Computed properties of CaEuMg4Cu4 (P-1)

This crystal was derived from CaMg2Cu2 (C2/m) by replacing 50% of the Ca by Sc in an ordered pattern, then replacing Sc by Eu.

Method
Our DFT code relaxed the cell in PBEsol, with our DFT code's soft PAW datasets, plane waves to 420 eV, Gaussian smearing of 0.1 eV. A copy was also relaxed with the hybrid HSE06 (our DFT code) and the machine-learned potential PET-OMat-S.

Computing times, on virtual CPUs of a shared AMD EPYC server
Method | k-points | One run
PBEsol (our DFT code) | 6×5×5 | 90 s on 2 CPUs
MS-PBEl (VASP) | 6×5×5 | not given
r2SCAN (VASP) | 6×5×5 | not given
HSE06 (our DFT code) | 6×5×5 | 1.9 min on 12 CPUs
HSE12s (our DFT code) | 6×5×5 | 2.1 min on 12 CPUs
PET-OMat-S | n/a | under 1 s on 1 CPU
One run is the wall time to compute the 10-atom cell from scratch, at fixed geometry with those k-points, plus any analysis of its bands, orbitals and charges, which differs between methods.

PBEsol: Without U the 4f levels lie too near the Fermi level. HSE06: An open 4f shell can settle in one of several states, which need not be the lowest. HSE06 tends to make a metal's bands too wide and its moments too large, so a GGA is often nearer to measurement. Bulk CaEuMg4Cu4 was computed with parallel spins. At its relaxed geometry under PBEsol, the lower of two antiparallel starts ends within 15 meV per magnetic atom, so the true order is left open.

Structure
The crystal is triclinic (P-1). Its primitive cell in extended XYZ format, in Å:
10
Lattice="5.1587 -2.016 0.0235 -1.3142 4.0367 5.0168 -1.3174 -4.0345 5.0146" pbc="T T T"
Mg 3.02 0.004 2.148
Mg 1.699 -0.002 7.157
Mg -0.493 -2.018 7.907
Mg 0.828 -2.012 2.897
Eu 0 0 0
Ca -1.316 0.001 5.016
Cu 1.651 0.003 4.476
Cu 1.658 -4.033 4.473
Cu 0.876 -2.016 5.579
Cu 0.869 2.019 5.582

Properties
Property | Method and value
Formation energy (eV/atom) | PBEsol gives −0.091, HSE06 gives −0.094, PET-OMat-S gives −0.114
Spin moment per atom (μB) | PBEsol gives 0.71, HSE06 gives 0.72
Volume per atom (Å³) | PBEsol gives 20.91, HSE06 gives 22.47, PET-OMat-S gives 21.75
Bulk modulus (GPa) | PET-OMat-S gives 42

It has no band gap in PBEsol. It has none in HSE06 or HSE12s either.

Stability
At 0 K, PET-OMat-S finds no imaginary vibration in a supercell of 80 atoms.